Relaxed structures: TbPd2Sn

Films of TbPd2Sn with (110) faces were cut to different thicknesses. Each has the bulk's composition, and bare surfaces. The in-plane lattice was held at the bulk's, and all atoms relaxed.

TbPd2Sn (Fm-3m), spin-polarized, relaxed in PBEsol:
{"group": "Fm-3m", "cell": {"a": 6.697}, "sites": [["Pd", "8c", 0.25, 0.25, 0.25], ["Sn", "4b", 0, 0, 0.5], ["Tb", "4a", 0, 0, 0]]}

The (110) surface of TbPd2Sn (Fm-3m), 4.7 Å film, spin-polarized, relaxed in PBEsol:
8
Lattice="4.7353 0 0 0 6.6967 0 0 0 15.3677" pbc="T T F"
Tb 2.368 3.348 6.272
Sn 2.368 0 6.657
Pd 0 1.453 6.741
Pd 0 5.243 6.741
Pd 2.368 1.895 8.626
Pd 2.368 4.802 8.626
Sn 0 3.348 8.711
Tb 0 0 9.096

The (110) surface of TbPd2Sn (Fm-3m), 9.5 Å film, spin-polarized, relaxed in PBEsol:
16
Lattice="4.7353 0 0 0 6.6967 0 0 0 20.103" pbc="T T F"
Tb 2.368 3.348 6.171
Sn 2.368 0 6.491
Pd 0 1.483 6.662
Pd 0 5.214 6.662
Pd 2.368 1.851 8.55
Pd 2.368 4.845 8.55
Sn 0 3.348 8.741
Tb 0 0 9.032
Tb 2.368 3.348 11.071
Sn 2.368 0 11.362
Pd 0 1.497 11.553
Pd 0 5.2 11.553
Pd 2.368 1.866 13.441
Pd 2.368 4.831 13.441
Sn 0 3.348 13.612
Tb 0 0 13.932
